Relaxed structures: Na3Cu2F5

Films of Na3Cu2F5 with (110) faces were cut to different thicknesses. Each has the bulk's composition, and bare surfaces. The in-plane lattice was held at the bulk's, and all atoms relaxed.

The (110) surface of Na3Cu2F5 (I4/mmm), 4.8 Å film, relaxed in PBEsol (VASP):
20
Lattice="4.7652 0 0 -2.3826 10.7791 0 0 0 15.3826" pbc="T T F"
F 2.383 4.464 5.801
F 0 6.315 5.801
Na 2.383 2.43 6.427
Na 0 8.349 6.427
Na 0 0 6.588
F 2.383 0 6.553
F 0 2.62 6.706
Cu 0 4.634 6.675
Cu 2.383 6.145 6.675
F 2.383 8.16 6.706
F 2.383 2.62 8.677
Cu 2.383 4.634 8.707
Cu 0 6.145 8.707
F 0 8.16 8.677
F 0 0 8.829
Na 2.383 0 8.795
Na 0 2.43 8.956
Na 2.383 8.349 8.956
F 0 4.464 9.581
F 2.383 6.315 9.581

The (110) surface of Na3Cu2F5 (I4/mmm), 7.1 Å film, relaxed in PBEsol (VASP):
30
Lattice="4.7652 0 0 -2.3826 10.7791 0 0 0 17.7652" pbc="T T F"
F 2.383 4.513 5.988
F 0 6.267 5.988
Na 2.383 2.393 6.445
Cu 0 4.405 6.413
Cu 2.383 6.374 6.413
Na 0 8.386 6.445
Na 0 0 6.576
F 2.383 0 6.605
F 0 2.413 6.592
F 2.383 8.366 6.592
F 0 0 8.883
Na 2.383 0 8.883
Na 0 2.353 8.883
F 2.383 2.394 8.883
Cu 2.383 4.353 8.883
F 0 4.519 8.883
F 2.383 6.26 8.883
Cu 0 6.426 8.883
F 0 8.385 8.883
Na 2.383 8.426 8.883
Na 0 0 11.189
F 2.383 0 11.16
F 0 2.413 11.173
F 2.383 8.366 11.173
Na 2.383 2.393 11.32
Na 0 8.386 11.32
Cu 0 4.405 11.352
Cu 2.383 6.374 11.352
F 2.383 4.513 11.777
F 0 6.267 11.777

The (110) surface of Na3Cu2F5 (I4/mmm), 9.5 Å film, relaxed in PBEsol (VASP):
40
Lattice="4.7652 0 0 -2.3826 10.7791 0 0 0 20.1478" pbc="T T F"
F 2.383 4.449 5.799
F 0 6.33 5.799
Na 2.383 2.405 6.446
Na 0 8.374 6.446
Na 0 0 6.606
F 2.383 0 6.576
F 0 2.582 6.704
Cu 0 4.648 6.692
Cu 2.383 6.131 6.692
F 2.383 8.197 6.704
Cu 2.383 4.548 8.637
Cu 0 6.232 8.637
Na 2.383 0 8.844
F 2.383 2.398 8.767
F 0 8.381 8.767
F 0 0 8.939
Na 0 2.298 8.944
Na 2.383 8.482 8.944
F 0 4.364 9.252
F 2.383 6.416 9.252
F 2.383 4.364 10.896
F 0 6.416 10.896
F 2.383 0 11.209
Na 2.383 2.298 11.204
Na 0 8.482 11.204
Na 0 0 11.304
F 0 2.398 11.381
F 2.383 8.381 11.381
Cu 0 4.548 11.511
Cu 2.383 6.232 11.511
F 2.383 2.582 13.443
F 0 8.197 13.443
Na 2.383 0 13.541
Cu 2.383 4.648 13.455
Cu 0 6.131 13.455
F 0 0 13.572
Na 0 2.405 13.702
Na 2.383 8.374 13.702
F 0 4.449 14.349
F 2.383 6.33 14.349
